Trigonal Pt2Ga2Sn from first principles

This crystal was modelled from Rh2In2Sn (P-3m1) by replacing In by Ga, then replacing Rh by Pt.

We optimised the atoms and lattice with plane-wave PBEsol, keeping the symmetry. For comparison we relaxed it with the hybrid HSE06, the machine-learned potential PET-OMat-S and the hybrid HSE12.

Computing times, on virtual CPUs of a shared AMD EPYC server
Method | k-points | One run
PBEsol | 10×10×7 | 25 s on 1 CPU
HSE06 | 8×8×6 | 72 s on 4 CPUs
HSE12 | 8×8×6 | 75 s on 4 CPUs
PET-OMat-S | n/a | under 1 s on 1 CPU
One run is the wall time to compute the 5-atom cell from scratch, at fixed geometry with those k-points, plus any analysis of its bands, orbitals and charges, which differs between methods.

PBEsol: This metal's shear constants change too much with the k-mesh or smearing to give. HSE06 tends to make a metal's bands too wide and its moments too large, so a GGA is often nearer to measurement. HSE12 tends to make a metal's bands too wide and its moments too large, so a GGA is often nearer to measurement. HSE12 is a refit of the screened hybrid HSE06, with more exact exchange. The density of states is a broadened average over interpolated bands, and can be 20% or more from the value at the Fermi level itself.

Property | Method and value
Formation energy (eV/atom) | PBEsol gives −0.469, HSE06 gives −0.582, PET-OMat-S gives −0.458
Volume per atom (Å³) | PBEsol gives 17.98, HSE06 gives 18.13, PET-OMat-S gives 18.85, HSE12 gives 18.01
Bulk modulus (GPa) | PBEsol gives 136, HSE06 gives 128, PET-OMat-S gives 117, HSE12 gives 141
Density of states at E_F (states/eV per atom) | PBEsol gives 0.27, HSE06 gives 0.20, HSE12 gives 0.16
Highest phonon at Γ (cm⁻¹) | PBEsol gives 213, HSE06 gives 211, PET-OMat-S gives 220, HSE12 gives 224

It has no band gap in PBEsol. It has none in HSE06 or HSE12 either. r2SCAN in a DFT program has no result, as it relaxes the crystal to another structure.

At 0 K, PBEsol finds no imaginary vibration at the zone centre.

The crystal is trigonal, P-3m1 (No. 164), with a = 4.424 Å, c = 5.306 Å. Its sites are Pt 2d (1/3, 2/3, 0.186); Ga 2d (2/3, 1/3, 0.348); Sn 1a (0, 0, 0).